Relaxed structures: Pt3Sn

In Pt3Sn, one Sn atom in 8 was replaced by Ga or Pb. All runs used one cell of 32 atoms, in which the atoms and the lattice relaxed.

Pt3Sn (Pm-3m), relaxed in r2SCAN+rVV10:
{"group": "Pm-3m", "cell": {"a": 4.009}, "sites": [["Pt", "3c", 0, 0.5, 0.5], ["Sn", "1a", 0, 0, 0]]}

Ga substituting for Sn in Pt3Sn (Pm-3m), 1 in 8, relaxed in r2SCAN:
{"group": "Pm-3m", "cell": {"a": 8.023}, "sites": [["Ga", "1a", 0, 0, 0], ["Pt", "12i", 0, 0.2468, 0.2468], ["Pt", "12j", 0.2492, 0.2492, 0.5], ["Sn", "1b", 0.5, 0.5, 0.5], ["Sn", "3c", 0, 0.5, 0.5], ["Sn", "3d", 0, 0, 0.5]]}

Ga substituting for Sn in Pt3Sn (Pm-3m), 1 in 8, relaxed in PBEsol:
{"group": "Pm-3m", "cell": {"a": 7.985}, "sites": [["Ga", "1a", 0, 0, 0], ["Pt", "12i", 0, 0.2468, 0.2468], ["Pt", "12j", 0.2492, 0.2492, 0.5], ["Sn", "1b", 0.5, 0.5, 0.5], ["Sn", "3c", 0, 0.5, 0.5], ["Sn", "3d", 0, 0, 0.5]]}

Ga substituting for Sn in Pt3Sn (Pm-3m), 1 in 8, relaxed in r2SCAN+rVV10:
{"group": "Pm-3m", "cell": {"a": 7.992}, "sites": [["Ga", "1a", 0, 0, 0], ["Pt", "12i", 0, 0.2468, 0.2468], ["Pt", "12j", 0.2492, 0.2492, 0.5], ["Sn", "1b", 0.5, 0.5, 0.5], ["Sn", "3c", 0, 0.5, 0.5], ["Sn", "3d", 0, 0, 0.5]]}

Ga substituting for Sn in Pt3Sn (Pm-3m), 1 in 8, relaxed in HSE06:
{"group": "Pm-3m", "cell": {"a": 8.002}, "sites": [["Ga", "1a", 0, 0, 0], ["Pt", "12i", 0, 0.2471, 0.2471], ["Pt", "12j", 0.2493, 0.2493, 0.5], ["Sn", "1b", 0.5, 0.5, 0.5], ["Sn", "3c", 0, 0.5, 0.5], ["Sn", "3d", 0, 0, 0.5]]}

Pb substituting for Sn in Pt3Sn (Pm-3m), 1 in 8, relaxed in r2SCAN:
{"group": "Pm-3m", "cell": {"a": 8.068}, "sites": [["Pb", "1a", 0, 0, 0], ["Pt", "12i", 0, 0.2533, 0.2533], ["Pt", "12j", 0.2508, 0.2508, 0.5], ["Sn", "1b", 0.5, 0.5, 0.5], ["Sn", "3c", 0, 0.5, 0.5], ["Sn", "3d", 0, 0, 0.5]]}

Pb substituting for Sn in Pt3Sn (Pm-3m), 1 in 8, relaxed in PBEsol:
{"group": "Pm-3m", "cell": {"a": 8.029}, "sites": [["Pb", "1a", 0, 0, 0], ["Pt", "12i", 0, 0.253, 0.253], ["Pt", "12j", 0.2507, 0.2507, 0.5], ["Sn", "1b", 0.5, 0.5, 0.5], ["Sn", "3c", 0, 0.5, 0.5], ["Sn", "3d", 0, 0, 0.5]]}

Pb substituting for Sn in Pt3Sn (Pm-3m), 1 in 8, relaxed in r2SCAN+rVV10:
{"group": "Pm-3m", "cell": {"a": 8.036}, "sites": [["Pb", "1a", 0, 0, 0], ["Pt", "12i", 0, 0.2531, 0.2531], ["Pt", "12j", 0.2507, 0.2507, 0.5], ["Sn", "1b", 0.5, 0.5, 0.5], ["Sn", "3c", 0, 0.5, 0.5], ["Sn", "3d", 0, 0, 0.5]]}

Pb substituting for Sn in Pt3Sn (Pm-3m), 1 in 8, relaxed in HSE06:
{"group": "Pm-3m", "cell": {"a": 8.045}, "sites": [["Pb", "1a", 0, 0, 0], ["Pt", "12i", 0, 0.2529, 0.2529], ["Pt", "12j", 0.2507, 0.2507, 0.5], ["Sn", "1b", 0.5, 0.5, 0.5], ["Sn", "3c", 0, 0.5, 0.5], ["Sn", "3d", 0, 0, 0.5]]}
